Relaxed structures: RuPdP

In RuPdP, every Pd atom was replaced by Cu, Rh or Pt. Each began in the structure of RuPdP, and the atoms and the lattice relaxed within its symmetry.

RuPdP (F-43m), relaxed in r2SCAN+SOC (our DFT code):
{"group": "F-43m", "cell": {"a": 5.558}, "sites": [["P", "4c", 0.25, 0.25, 0.25], ["Pd", "4b", 0, 0, 0.5], ["Ru", "4a", 0, 0, 0]]}

RuPdP (F-43m), relaxed in MS0 (VASP):
{"group": "F-43m", "cell": {"a": 5.531}, "sites": [["P", "4c", 0.25, 0.25, 0.25], ["Pd", "4b", 0, 0, 0.5], ["Ru", "4a", 0, 0, 0]]}

RuPdP (F-43m), relaxed in HSE12 (our DFT code):
{"group": "F-43m", "cell": {"a": 5.513}, "sites": [["P", "4c", 0.25, 0.25, 0.25], ["Pd", "4b", 0, 0, 0.5], ["Ru", "4a", 0, 0, 0]]}

RuPdP (F-43m), relaxed in optB88-vdW (CP2K):
{"group": "F-43m", "cell": {"a": 5.63}, "sites": [["P", "4c", 0.25, 0.25, 0.25], ["Pd", "4b", 0, 0, 0.5], ["Ru", "4a", 0, 0, 0]]}

RuCuP (F-43m), relaxed in LDA (VASP):
{"group": "F-43m", "cell": {"a": 5.386}, "sites": [["Cu", "4b", 0, 0, 0.5], ["P", "4c", 0.25, 0.25, 0.25], ["Ru", "4a", 0, 0, 0]]}

RuCuP (F-43m), relaxed in r2SCAN+SOC (our DFT code):
{"group": "F-43m", "cell": {"a": 5.438}, "sites": [["Cu", "4b", 0, 0, 0.5], ["P", "4c", 0.25, 0.25, 0.25], ["Ru", "4a", 0, 0, 0]]}

RuCuP (F-43m), relaxed in MS0 (VASP):
{"group": "F-43m", "cell": {"a": 5.418}, "sites": [["Cu", "4b", 0, 0, 0.5], ["P", "4c", 0.25, 0.25, 0.25], ["Ru", "4a", 0, 0, 0]]}

RuCuP (F-43m), relaxed in HSE12 (our DFT code):
{"group": "F-43m", "cell": {"a": 5.415}, "sites": [["Cu", "4b", 0, 0, 0.5], ["P", "4c", 0.25, 0.25, 0.25], ["Ru", "4a", 0, 0, 0]]}

RuCuP (F-43m), relaxed in optB88-vdW (CP2K):
{"group": "F-43m", "cell": {"a": 5.519}, "sites": [["Cu", "4b", 0, 0, 0.5], ["P", "4c", 0.25, 0.25, 0.25], ["Ru", "4a", 0, 0, 0]]}

RuRhP (F-43m), relaxed in LDA (VASP):
{"group": "F-43m", "cell": {"a": 5.463}, "sites": [["P", "4c", 0.25, 0.25, 0.25], ["Rh", "4b", 0, 0, 0.5], ["Ru", "4a", 0, 0, 0]]}

RuRhP (F-43m), relaxed in r2SCAN+SOC (our DFT code):
{"group": "F-43m", "cell": {"a": 5.51}, "sites": [["P", "4c", 0.25, 0.25, 0.25], ["Rh", "4b", 0, 0, 0.5], ["Ru", "4a", 0, 0, 0]]}

RuRhP (F-43m), relaxed in MS0 (VASP):
{"group": "F-43m", "cell": {"a": 5.494}, "sites": [["P", "4c", 0.25, 0.25, 0.25], ["Rh", "4b", 0, 0, 0.5], ["Ru", "4a", 0, 0, 0]]}

RuRhP (F-43m), relaxed in HSE12 (our DFT code):
{"group": "F-43m", "cell": {"a": 5.463}, "sites": [["P", "4c", 0.25, 0.25, 0.25], ["Rh", "4b", 0, 0, 0.5], ["Ru", "4a", 0, 0, 0]]}

RuRhP (F-43m), relaxed in optB88-vdW (CP2K):
{"group": "F-43m", "cell": {"a": 5.581}, "sites": [["P", "4c", 0.25, 0.25, 0.25], ["Rh", "4b", 0, 0, 0.5], ["Ru", "4a", 0, 0, 0]]}

RuPtP (F-43m), relaxed in MS0 (VASP):
{"group": "F-43m", "cell": {"a": 5.538}, "sites": [["P", "4c", 0.25, 0.25, 0.25], ["Pt", "4b", 0, 0, 0.5], ["Ru", "4a", 0, 0, 0]]}

RuPtP (F-43m), relaxed in HSE12 (our DFT code):
{"group": "F-43m", "cell": {"a": 5.529}, "sites": [["P", "4c", 0.25, 0.25, 0.25], ["Pt", "4b", 0, 0, 0.5], ["Ru", "4a", 0, 0, 0]]}

RuPtP (F-43m), relaxed in optB88-vdW (CP2K):
{"group": "F-43m", "cell": {"a": 5.646}, "sites": [["P", "4c", 0.25, 0.25, 0.25], ["Pt", "4b", 0, 0, 0.5], ["Ru", "4a", 0, 0, 0]]}

RuCuP (F-43m), held on the lattice of RuPdP, relaxed in LDA (VASP):
{"group": "F-43m", "cell": {"a": 5.505}, "sites": [["Cu", "4b", 0, 0, 0.5], ["P", "4c", 0.25, 0.25, 0.25], ["Ru", "4a", 0, 0, 0]]}

RuCuP (F-43m), held on the lattice of RuPdP, relaxed in r2SCAN+SOC (our DFT code):
{"group": "F-43m", "cell": {"a": 5.558}, "sites": [["Cu", "4b", 0, 0, 0.5], ["P", "4c", 0.25, 0.25, 0.25], ["Ru", "4a", 0, 0, 0]]}

RuCuP (F-43m), held on the lattice of RuPdP, relaxed in MS0 (VASP):
{"group": "F-43m", "cell": {"a": 5.531}, "sites": [["Cu", "4b", 0, 0, 0.5], ["P", "4c", 0.25, 0.25, 0.25], ["Ru", "4a", 0, 0, 0]]}

RuCuP (F-43m), held on the lattice of RuPdP, relaxed in HSE12 (our DFT code):
{"group": "F-43m", "cell": {"a": 5.513}, "sites": [["Cu", "4b", 0, 0, 0.5], ["P", "4c", 0.25, 0.25, 0.25], ["Ru", "4a", 0, 0, 0]]}

RuCuP (F-43m), held on the lattice of RuPdP, relaxed in optB88-vdW (CP2K):
{"group": "F-43m", "cell": {"a": 5.63}, "sites": [["Cu", "4b", 0, 0, 0.5], ["P", "4c", 0.25, 0.25, 0.25], ["Ru", "4a", 0, 0, 0]]}
